Sn2GePb5 (Pm)

Sn2GePb5 was derived from Sn2GeSi5 (Pm; itself made from Si by substitution) by replacing Si by Pb.

How was it computed?
Structure relaxed by PBEsol in our DFT code. Relaxed separately: the hybrid HISS (our DFT code) and the machine-learned potential PET-MAD-S 1.6.

Computing times, on virtual CPUs of a shared AMD EPYC server
Method | k-points | One run
PBEsol (our DFT code) | 5×8×5 | 2.5 min on 1 CPU
r2SCAN (our DFT code) | 5×8×5 | 2.2 min on 1 CPU
HLE17 (VASP) | 5×8×5 | not given
HISS (our DFT code) | 5×8×5 | 3.5 min on 12 CPUs
PET-MAD-S 1.6 | n/a | under 1 s on 1 CPU
One run is the wall time to compute the 8-atom cell from scratch, at fixed geometry with those k-points, plus any analysis of its bands, orbitals and charges, which differs between methods.

HISS tends to make a metal's bands too wide and its moments too large, so a GGA is often nearer to measurement. HISS is a doubly range-separated hybrid on PBE, with exact exchange only at middle range. The density of states is a broadened average over interpolated bands, and can be 20% or more from the value at the Fermi level itself.

What does the calculation predict?
Property | Method and value
Formation energy (eV/atom) | PBEsol gives 0.248, PET-MAD-S 1.6 gives 0.163
Volume per atom (Å³) | PBEsol gives 37.19, HISS gives 36.65, PET-MAD-S 1.6 gives 37.53
Bulk modulus (GPa) | PET-MAD-S 1.6 gives 38
Density of states at E_F (states/eV per atom) | PBEsol gives 0.21, HISS gives 0.12
Shear modulus (GPa) | PET-MAD-S 1.6 gives 15

It has no band gap in PBEsol, and the states at the Fermi level are mainly Pb p and Sn p. It has none in HISS either.

What is known of its stability?
At 0 K, PBEsol finds a vibration that is very soft or unstable, though r2SCAN in our DFT code finds no imaginary vibration at the zone centre. In PBEsol it is unstable against its elements.

Where are the atoms?
{"space_group": "Pm (No. 6)", "abc_angstrom": [8.173, 4.695, 8.219], "angles": [90, 109.4, 90], "sites": [["Pb", "1a", 0.7619, 0, 0.2557], ["Pb", "1b", 0.2479, 0.5, 0.2681], ["Pb", "1a", 0.6226, 0, 0.8701], ["Pb", "1b", 0.1259, 0.5, 0.8811], ["Pb", "1a", 0.2376, 0, 0.7247], ["Ge", "1a", 0.1217, 0, 0.3709], ["Sn", "1b", 0.6302, 0.5, 0.3828], ["Sn", "1b", 0.7523, 0.5, 0.7465]]}